Relaxed structures: MgZnO2

In MgZnO2, a fraction x of the Zn atoms was replaced by Cd. Every composition used one cell of 12 atoms with 3 of these sites, and the atoms and the lattice relaxed.

MgZnO2 (Pm), relaxed in BLYP (VASP):
{"group": "Pm", "cell": {"a": 5.692, "b": 3.297, "c": 8.041, "beta": 90.12}, "sites": [["Mg", "1a", 0.0011, 0, 0.9979], ["Mg", "1a", 0.3319, 0, 0.6667], ["Mg", "1b", 0.4987, 0.5, 0.9976], ["O", "1a", 0.0004, 0, 0.2467], ["O", "1a", 0.3333, 0, 0.9156], ["O", "1a", 0.663, 0, 0.5851], ["O", "1b", 0.171, 0.5, 0.5863], ["O", "1b", 0.4995, 0.5, 0.2463], ["O", "1b", 0.8335, 0.5, 0.921], ["Zn", "1a", 0.6668, 0, 0.3336], ["Zn", "1b", 0.1659, 0.5, 0.3348], ["Zn", "1b", 0.8349, 0.5, 0.6683]]}

Mg3Zn2CdO6 (Pm), relaxed in r2SCAN (VASP):
{"group": "Pm", "cell": {"a": 5.674, "b": 3.275, "c": 8.089, "beta": 90.16}, "sites": [["Cd", "1b", 0.1646, 0.5, 0.3404], ["Mg", "1a", 0.3395, 0, 0.6786], ["Mg", "1a", 0.9973, 0, 0.9867], ["Mg", "1b", 0.5043, 0.5, 0.0003], ["O", "1a", 0.3373, 0, 0.9225], ["O", "1a", 0.6635, 0, 0.581], ["O", "1a", 0.9747, 0, 0.2269], ["O", "1b", 0.1717, 0.5, 0.6101], ["O", "1b", 0.5212, 0.5, 0.2431], ["O", "1b", 0.8296, 0.5, 0.9106], ["Zn", "1a", 0.6662, 0, 0.3331], ["Zn", "1b", 0.8299, 0.5, 0.6666]]}

Mg3Zn2CdO6 (Pm), relaxed in PBEsol (Quantum ESPRESSO):
{"group": "Pm", "cell": {"a": 5.675, "b": 3.279, "c": 8.071, "beta": 90.27}, "sites": [["Cd", "1b", 0.164, 0.5, 0.3394], ["Mg", "1a", 0.3397, 0, 0.6769], ["Mg", "1a", 0.9975, 0, 0.9863], ["Mg", "1b", 0.5041, 0.5, 0.0007], ["O", "1a", 0.3373, 0, 0.9222], ["O", "1a", 0.6657, 0, 0.5815], ["O", "1a", 0.974, 0, 0.228], ["O", "1b", 0.1707, 0.5, 0.6085], ["O", "1b", 0.5207, 0.5, 0.245], ["O", "1b", 0.8296, 0.5, 0.9105], ["Zn", "1a", 0.6658, 0, 0.3344], ["Zn", "1b", 0.8308, 0.5, 0.6666]]}

Mg3Zn2CdO6 (Pm), relaxed in BLYP (VASP):
{"group": "Pm", "cell": {"a": 5.798, "b": 3.345, "c": 8.243, "beta": 90.06}, "sites": [["Cd", "1b", 0.1658, 0.5, 0.3394], ["Mg", "1a", 0.338, 0, 0.678], ["Mg", "1a", 0.9976, 0, 0.9878], ["Mg", "1b", 0.5034, 0.5, 0.9988], ["O", "1a", 0.3365, 0, 0.9215], ["O", "1a", 0.6618, 0, 0.5822], ["O", "1a", 0.9762, 0, 0.2275], ["O", "1b", 0.1728, 0.5, 0.6098], ["O", "1b", 0.5209, 0.5, 0.241], ["O", "1b", 0.8303, 0.5, 0.9133], ["Zn", "1a", 0.6664, 0, 0.3322], ["Zn", "1b", 0.8304, 0.5, 0.6684]]}

Mg3ZnCd2O6 (Pm), relaxed in PBEsol (Quantum ESPRESSO):
{"group": "Pm", "cell": {"a": 5.8, "b": 3.327, "c": 8.217, "beta": 90.25}, "sites": [["Cd", "1b", 0.1757, 0.5, 0.6593], ["Cd", "1b", 0.8229, 0.5, 0.3337], ["Mg", "1a", 0.0031, 0, 0.0006], ["Mg", "1a", 0.3335, 0, 0.3231], ["Mg", "1b", 0.503, 0.5, 0.0012], ["O", "1a", 0.3376, 0, 0.0791], ["O", "1a", 0.6326, 0, 0.4384], ["O", "1a", 0.9828, 0, 0.7613], ["O", "1b", 0.1867, 0.5, 0.3945], ["O", "1b", 0.5217, 0.5, 0.7623], ["O", "1b", 0.8352, 0.5, 0.0681], ["Zn", "1a", 0.6652, 0, 0.6784]]}

Mg3ZnCd2O6 (Pm), relaxed in BLYP (VASP):
{"group": "Pm", "cell": {"a": 5.926, "b": 3.395, "c": 8.394, "beta": 90.39}, "sites": [["Cd", "1b", 0.174, 0.5, 0.6597], ["Cd", "1b", 0.8252, 0.5, 0.3328], ["Mg", "1a", 0.0023, 0, 0.0002], ["Mg", "1a", 0.3348, 0, 0.3227], ["Mg", "1b", 0.5027, 0.5, 0.0018], ["O", "1a", 0.3374, 0, 0.0797], ["O", "1a", 0.6323, 0, 0.4367], ["O", "1a", 0.9819, 0, 0.7632], ["O", "1b", 0.1909, 0.5, 0.3932], ["O", "1b", 0.5196, 0.5, 0.765], ["O", "1b", 0.835, 0.5, 0.0661], ["Zn", "1a", 0.6639, 0, 0.6789]]}

MgCdO2 (Pm), relaxed in PBEsol (Quantum ESPRESSO):
{"group": "Pm", "cell": {"a": 5.875, "b": 3.379, "c": 8.448, "beta": 90.07}, "sites": [["Cd", "1a", 0.6647, 0, 0.3269], ["Cd", "1b", 0.1721, 0.5, 0.343], ["Cd", "1b", 0.8329, 0.5, 0.6788], ["Mg", "1a", 0.0064, 0, 0.9993], ["Mg", "1a", 0.3309, 0, 0.6761], ["Mg", "1b", 0.4968, 0.5, 0.9888], ["O", "1a", 0.0058, 0, 0.2316], ["O", "1a", 0.3329, 0, 0.9121], ["O", "1a", 0.6396, 0, 0.5854], ["O", "1b", 0.1883, 0.5, 0.6015], ["O", "1b", 0.4942, 0.5, 0.2192], ["O", "1b", 0.8354, 0.5, 0.9372]]}

MgCdO2 (Pm), relaxed in BLYP (VASP):
{"group": "Pm", "cell": {"a": 6.013, "b": 3.453, "c": 8.618, "beta": 90.03}, "sites": [["Cd", "1a", 0.6638, 0, 0.6741], ["Cd", "1b", 0.1722, 0.5, 0.6585], ["Cd", "1b", 0.8335, 0.5, 0.3213], ["Mg", "1a", 0.0057, 0, 0.0003], ["Mg", "1a", 0.3317, 0, 0.3227], ["Mg", "1b", 0.4967, 0.5, 0.011], ["O", "1a", 0.0052, 0, 0.7699], ["O", "1a", 0.3328, 0, 0.0876], ["O", "1a", 0.6371, 0, 0.4133], ["O", "1b", 0.1915, 0.5, 0.397], ["O", "1b", 0.4943, 0.5, 0.7827], ["O", "1b", 0.8354, 0.5, 0.0616]]}
